Crystal record: LaScAsTe (R3m)

LaScAsTe was modelled from YScAsTe (R3m) by replacing Y by La.

How was it computed?
The geometry is from r2SCAN (our DFT code, 500 eV cutoff) under symmetry constraints. Values from the hybrid HISS (our DFT code) follow a separate relaxation.

Computing times, on virtual CPUs of a shared AMD EPYC server
Method | k-points | One run
r2SCAN (our DFT code) | 11×11×11 | 89 s on 1 CPU
LAK (VASP) | 11×11×11 | not given
OFR2 (VASP) | 11×11×11 | not given
HISS (our DFT code) | 9×9×9 | 50 s on 8 CPUs
One run is the wall time to compute the 4-atom cell from scratch, at fixed geometry with those k-points, plus any analysis of its bands, orbitals and charges, which differs between methods.

The plasma energy is the unscreened one, from the bands' slopes on the Fermi surface, which was sampled on a fine grid of its own, and not on the k-mesh. It is not the plasmon's energy, which is shifted by transitions between bands. Among metals that have been measured, Drude fits to optical data mostly come within 10% of such values for simple and noble metals. They are up to about 40% lower for transition metals and their compounds, and lower still for strongly correlated ones. The mean over directions is a root mean square, and can be far from the value in any one direction: here the values in the basal plane and along c differ by a factor of up to 2.1. The resistivity is only the part that phonons cause in a perfect, ordered crystal, by the Boltzmann equation with harmonic phonons and no thermal expansion. In tests, half of 74 compounds measured 1.1 to 2 times r2SCAN's value, or 1.2 to 2.1 times PBEsol's, in part from their defects. A quarter measured more, carbides often several times as much, and a few about a third less than was computed. The mean over directions is the inverse of the mean conductivity, and is near a polycrystal's value. HISS tends to make a metal's bands too wide and its moments too large, so a GGA is often nearer to measurement. HISS is a doubly range-separated hybrid on PBE, with exact exchange only at middle range.

What does the calculation predict?
Property | Method and value
Formation energy (eV/atom) | r2SCAN gives −1.661
Volume per atom (Å³) | r2SCAN gives 27.22, HISS gives 26.92
Resistivity from phonons at 300 K (mean over directions), in μΩ cm | r2SCAN gives 67.1
Drude plasma energy (mean over directions), in eV | r2SCAN gives 2.68

It has no band gap in r2SCAN, and the states at the Fermi level are mainly La d and Sc d. It has none in HISS either.

What is known of its stability?
At 0 K, r2SCAN finds no imaginary vibration in a supercell of 256 atoms.

Where are the atoms?
{"space_group": "R3m (No. 160, hexagonal axes)", "abc_angstrom": [4.151, 4.151, 21.895], "angles": [90, 90, 120], "sites": [["Sc", "3a", 0, 0, 0.811], ["As", "3a", 0, 0, 0.417], ["La", "3a", 0, 0, 0.9997], ["Te", "3a", 0, 0, 0.229]]}